Relaxed structures: Ge7Si4C3

In Ge7Si4C3, one C atom in 9 (site 1 of 3) was replaced by N or Sn. All runs used one cell of 42 atoms, in which the atoms and the lattice relaxed.

Ge7Si4C3 (Cm), relaxed in r2SCAN:
{"group": "Cm", "cell": {"a": 6.305, "b": 3.64, "c": 21.078, "beta": 95.72}, "sites": [["C", "2a", 0.0425, 0.5, 0.6275], ["C", "2a", 0.176, 0.5, 0.0282], ["C", "2a", 0.2502, 0, 0.7507], ["Ge", "2a", 0.074, 0.5, 0.722], ["Ge", "2a", 0.1451, 0, 0.4351], ["Ge", "2a", 0.3276, 0.5, 0.4827], ["Ge", "2a", 0.3664, 0.5, 0.5989], ["Ge", "2a", 0.3875, 0, 0.1629], ["Ge", "2a", 0.4261, 0, 0.2781], ["Ge", "2a", 0.4994, 0.5, 0.9983], ["Si", "2a", 0.1074, 0, 0.3221], ["Si", "2a", 0.206, 0.5, 0.1181], ["Si", "2a", 0.2805, 0, 0.8415], ["Si", "2a", 0.4613, 0.5, 0.884]]}

Ge7Si4C3 (started in Cm), relaxed in PBEsol (doubtful: it relaxed to a cell whose proportions differ from the given one's by over 8%):
{"group": "R3m", "cell": {"a": 3.624, "c": 63.042}, "sites": [["C", "3a", 0, 0, 0.2502], ["C", "3a", 0, 0, 0.5427], ["C", "3a", 0, 0, 0.6757], ["Ge", "3a", 0, 0, 0.1451], ["Ge", "3a", 0, 0, 0.3875], ["Ge", "3a", 0, 0, 0.4258], ["Ge", "3a", 0, 0, 0.5742], ["Ge", "3a", 0, 0, 0.8281], ["Ge", "3a", 0, 0, 0.8669], ["Ge", "3a", 0, 0, 0.9993], ["Si", "3a", 0, 0, 0.1075], ["Si", "3a", 0, 0, 0.2803], ["Si", "3a", 0, 0, 0.7056], ["Si", "3a", 0, 0, 0.9613]]}

Ge7Si4C3 (started in Cm), relaxed in r2SCAN+rVV10:
{"group": "R3m", "cell": {"a": 3.63, "c": 62.807}, "sites": [["C", "3a", 0, 0, 0.2502], ["C", "3a", 0, 0, 0.5425], ["C", "3a", 0, 0, 0.676], ["Ge", "3a", 0, 0, 0.1451], ["Ge", "3a", 0, 0, 0.3877], ["Ge", "3a", 0, 0, 0.426], ["Ge", "3a", 0, 0, 0.574], ["Ge", "3a", 0, 0, 0.8277], ["Ge", "3a", 0, 0, 0.8664], ["Ge", "3a", 0, 0, 0.9995], ["Si", "3a", 0, 0, 0.1074], ["Si", "3a", 0, 0, 0.2805], ["Si", "3a", 0, 0, 0.706], ["Si", "3a", 0, 0, 0.9614]]}

N substituting for C (site 1 of 3) in Ge7Si4C3 (Cm), 1 in 9, relaxed in r2SCAN:
42
Lattice="-5.521 -3.1876 0.0162 5.4621 -3.0855 -0.0081 1.7937 1.0356 20.8415" pbc="T T T"
Ge -1.964 -3.249 0.045
Ge 1.667 -3.162 0.037
Si -0.025 -0.014 2.254
Si -1.889 -3.159 2.413
Si 1.782 -3.142 2.405
Si -0.052 -2.087 3.245
Si 3.629 -2.087 3.237
Si -3.748 -2.164 3.27
C 3.622 -2.086 5.145
C -3.731 -2.154 5.172
C -0.054 -2.093 5.153
Ge -0.067 -4.202 5.762
Ge -1.863 -1.075 5.762
Ge 1.79 -1.042 5.754
C -0.075 -4.198 7.745
C -1.877 -1.084 7.745
C 1.789 -1.051 7.737
Ge -1.884 -3.17 8.344
Ge 1.775 -3.132 8.336
Ge -0.029 -0.017 8.341
Ge -1.879 -3.172 10.782
Ge 1.776 -3.127 10.774
Ge -0.036 -0.021 10.79
Ge -3.722 -2.149 11.781
Ge -0.062 -2.125 11.81
Ge 3.59 -2.077 11.802
Si -3.694 -2.133 14.141
Si -0.079 -2.118 14.185
Si 3.588 -2.095 14.177
Ge -0.078 -4.248 15.09
Ge 1.744 -1.03 15.082
Ge -1.898 -1.096 15.152
Ge 0.045 -4.249 17.513
Ge 1.805 -0.922 17.505
Ge -1.586 -0.916 17.572
Si -1.769 -3.108 18.366
Si 1.886 -3.063 18.358
Si 0.34 0.196 18.977
C -1.771 -3.257 20.239
C 1.756 -2.991 20.231
N -0.713 -0.412 20.227
Ge -3.537 -2.042 20.666

N substituting for C (site 1 of 3) in Ge7Si4C3 (Cm), 1 in 9, relaxed in PBEsol (doubtful: it relaxed to a cell whose proportions differ from the given one's by over 8%):
42
Lattice="-5.5014 -3.1763 0.0111 5.4364 -3.0636 -0.0055 1.8018 1.0403 20.8735" pbc="T T T"
Ge -1.935 -3.241 0.042
Ge 1.662 -3.119 0.037
Si -0.016 -0.009 2.255
Si -1.875 -3.137 2.411
Si 1.782 -3.119 2.405
Si -3.731 -2.154 3.281
Si -0.047 -2.072 3.259
Si 3.618 -2.068 3.253
C -3.709 -2.141 5.18
C -0.049 -2.079 5.165
C 3.611 -2.067 5.159
Ge -0.067 -4.177 5.757
Ge -1.855 -1.071 5.758
Ge 1.786 -1.033 5.752
C -0.078 -4.176 7.744
C -1.871 -1.08 7.743
C 1.781 -1.043 7.738
Ge -1.881 -3.157 8.325
Ge 1.762 -3.114 8.32
Ge -0.033 -0.019 8.323
Ge -1.87 -3.16 10.767
Ge 1.764 -3.103 10.761
Ge -0.043 -0.025 10.778
Ge -3.713 -2.143 11.787
Ge -0.069 -2.118 11.837
Ge 3.568 -2.064 11.832
Si -3.677 -2.123 14.14
Si -0.106 -2.107 14.21
Si 3.559 -2.102 14.204
Ge -0.089 -4.239 15.113
Ge 1.721 -1.021 15.107
Ge -1.913 -1.105 15.227
Ge 0.054 -4.234 17.537
Ge 1.797 -0.899 17.531
Ge -1.513 -0.874 17.64
Si -1.754 -3.078 18.397
Si 1.894 -3.044 18.392
Si 0.416 0.24 19.068
N -0.703 -0.406 20.242
C -1.738 -3.237 20.273
C 1.764 -2.95 20.268
Ge -3.463 -1.999 20.707

Sn substituting for C (site 1 of 3) in Ge7Si4C3 (Cm), 1 in 9, relaxed in r2SCAN:
42
Lattice="-5.5387 -3.1978 -0.0002 5.5387 -3.1978 0.0001 1.8469 1.0663 21.157" pbc="T T T"
Ge -1.846 -3.578 0.153
Ge -5.209 -3.008 0.152
Ge 1.517 -3.008 0.153
Si -1.846 -3.253 2.545
Si 1.799 -3.17 2.545
Si 0.048 0.028 2.544
Si 3.693 -2.152 3.421
Si -3.675 -2.122 3.421
Si -0.018 -2.121 3.421
C 3.692 -2.173 5.323
C -3.657 -2.111 5.323
C -0.035 -2.111 5.323
Ge 0 -4.261 5.92
Ge -1.848 -1.067 5.943
Ge 1.848 -1.067 5.92
C 0 -4.263 7.9
C -1.847 -1.066 7.917
C 1.847 -1.066 7.9
Ge -1.846 -3.197 8.504
Ge 1.847 -3.198 8.505
Ge 0 0 8.488
Ge 0.002 0.001 10.916
Ge -1.846 -3.2 10.952
Ge 1.845 -3.197 10.952
Ge -3.704 -2.138 11.907
Ge -0.001 -2.116 11.907
Ge 3.705 -2.14 11.907
Si -3.718 -2.147 14.285
Si 0 -2.101 14.285
Si 3.72 -2.148 14.286
Ge 0 -4.217 15.18
Ge -1.886 -1.089 15.182
Ge 1.887 -1.089 15.18
Ge 0.001 -4.173 17.62
Ge -1.924 -1.111 17.621
Ge 1.925 -1.111 17.62
Si 0.001 0 18.157
Si -1.846 -3.198 18.668
Si 1.847 -3.197 18.668
C -1.846 -3.198 20.593
C 1.847 -3.197 20.593
Sn 0.001 0 20.629

Sn substituting for C (site 1 of 3) in Ge7Si4C3 (Cm), 1 in 9, relaxed in PBEsol (doubtful: it relaxed to a cell whose proportions differ from the given one's by over 8%):
42
Lattice="-5.5191 -3.1865 -0.0001 5.5191 -3.1864 0.0001 1.8403 1.0625 21.1643" pbc="T T T"
Ge -1.84 -3.581 0.163
Ge -5.177 -2.989 0.163
Ge 1.498 -2.989 0.163
Si -1.84 -3.239 2.548
Si 1.794 -3.16 2.548
Si 0.046 0.026 2.547
Si -3.662 -2.114 3.433
Si -0.017 -2.114 3.433
Si 3.68 -2.145 3.433
C 3.68 -2.165 5.333
C -3.644 -2.104 5.333
C -0.035 -2.104 5.333
Ge 0 -4.246 5.91
Ge -1.842 -1.063 5.937
Ge 1.842 -1.063 5.91
C 0 -4.247 7.895
C -1.841 -1.063 7.915
C 1.841 -1.063 7.895
Ge -1.839 -3.186 8.473
Ge 1.84 -3.186 8.473
Ge 0 0 8.452
Ge -1.839 -3.189 10.927
Ge 1.838 -3.185 10.927
Ge 0.003 0.002 10.883
Ge -3.693 -2.132 11.91
Ge -0.001 -2.105 11.91
Ge 3.696 -2.135 11.91
Si -3.711 -2.142 14.284
Si -0.001 -2.086 14.284
Si 3.712 -2.144 14.284
Ge 0 -4.196 15.197
Ge -1.885 -1.088 15.2
Ge 1.886 -1.088 15.197
Ge 0.001 -4.149 17.634
Ge -1.925 -1.111 17.636
Ge 1.926 -1.112 17.634
Si 0.001 0.001 18.172
Si -1.839 -3.187 18.702
Si 1.84 -3.186 18.702
C -1.839 -3.186 20.618
C 1.84 -3.186 20.618
Sn 0 0 20.65

Sn substituting for C (site 1 of 3) in Ge7Si4C3 (Cm), 1 in 9, relaxed in r2SCAN+rVV10:
42
Lattice="-5.5228 -3.1886 -0.0001 5.5228 -3.1885 0 1.8413 1.0631 21.1119" pbc="T T T"
Ge -1.841 -3.571 0.153
Ge -5.192 -2.997 0.152
Ge 1.51 -2.998 0.153
Si -1.841 -3.243 2.538
Si 1.794 -3.161 2.538
Si 0.047 0.027 2.537
Si -3.665 -2.116 3.416
Si -0.018 -2.115 3.416
Si 3.682 -2.146 3.416
C 3.682 -2.166 5.317
C -3.647 -2.106 5.317
C -0.035 -2.105 5.317
Ge 0 -4.249 5.908
Ge -1.843 -1.064 5.932
Ge 1.843 -1.064 5.908
C 0 -4.25 7.886
C -1.842 -1.063 7.904
C 1.842 -1.063 7.886
Ge -1.841 -3.188 8.485
Ge 1.842 -3.189 8.485
Ge 0 0 8.467
Ge -1.841 -3.191 10.924
Ge 1.839 -3.187 10.924
Ge 0.002 0.001 10.886
Ge -3.694 -2.132 11.881
Ge -0.001 -2.109 11.881
Ge 3.695 -2.135 11.881
Si -3.709 -2.141 14.252
Si 0 -2.093 14.252
Si 3.71 -2.142 14.252
Ge 0 -4.204 15.148
Ge 1.882 -1.086 15.148
Ge -1.882 -1.086 15.151
Ge 0 -4.159 17.58
Ge -1.92 -1.109 17.581
Ge 1.921 -1.109 17.58
Si 0.001 0 18.117
Si -1.841 -3.189 18.63
Si 1.841 -3.188 18.63
C -1.841 -3.189 20.55
C 1.841 -3.188 20.551
Sn 0 0 20.587
